Crystal record: PtAuAgIn (P42/mmc)

PtAuAgIn was built from PdAuAgIn (P42/mmc; itself made from Pd2AuIn by substitution) by replacing Pd by Pt.

How was it computed?
We optimised the atoms and lattice with plane-wave r2SCAN in our DFT code, keeping the symmetry. For comparison we relaxed it with PBEsol (our DFT code).

Computing times, on virtual CPUs of a shared Intel Xeon server
Method | k-points | One run
r2SCAN (our DFT code) | 9×9×4 | 1.9 min on 1 CPU
PBEsol (our DFT code) | 9×9×4 | 80 s on 1 CPU
OFR2 (VASP) | 9×9×4 | not given
r2SCAN+SOC (our DFT code) | 9×9×4 | 2.6 min on 6 CPUs
HSE06 (our DFT code) | 7×7×3 | 86 s on 4 CPUs
One run is the wall time to compute the 8-atom cell from scratch, at fixed geometry with those k-points, plus any analysis of its bands, orbitals and charges, which differs between methods.

The resistivity is only the part that phonons cause in a perfect, ordered crystal, by the Boltzmann equation with harmonic phonons and no thermal expansion. In tests, half of 74 compounds measured 1.1 to 2 times r2SCAN's value, or 1.2 to 2.1 times PBEsol's, in part from their defects. A quarter measured more, carbides often several times as much, and a few about a third less than was computed. Spin-orbit coupling is left out, and can matter with Au or Pt: in tests with Ta, W, Re, Ir and Pt, leaving it out put the resistivity 4 to 36% low. The mean over directions is the inverse of the mean conductivity, and is near a polycrystal's value.

Where are the atoms?
data_PtAuAgIn
_symmetry_space_group_name_H-M 'P42/mmc'
_symmetry_Int_Tables_number 131
_cell_length_a 4.178
_cell_length_b 4.178
_cell_length_c 7.989
_cell_angle_alpha 90
_cell_angle_beta 90
_cell_angle_gamma 90
loop_
_atom_site_label
_atom_site_fract_x
_atom_site_fract_y
_atom_site_fract_z
Pt1 0 0 0.25
Ag1 0.5 0.5 0.25
In1 0 0.5 0
Au1 0.5 0 0

What is known of its stability?
At 0 K, r2SCAN finds no imaginary vibration in a supercell of 144 atoms.

What does the calculation predict?
Property | Method and value
Formation energy (eV/atom) | r2SCAN gives −0.237, PBEsol gives −0.209
Volume per atom (Å³) | r2SCAN gives 17.43, PBEsol gives 17.02
Resistivity from phonons at 300 K (mean over directions), in μΩ cm | r2SCAN gives 9.52, PBEsol gives 9.22
Bulk modulus (GPa) | PBEsol gives 158

It has no band gap in r2SCAN. It has none in HSE06 either.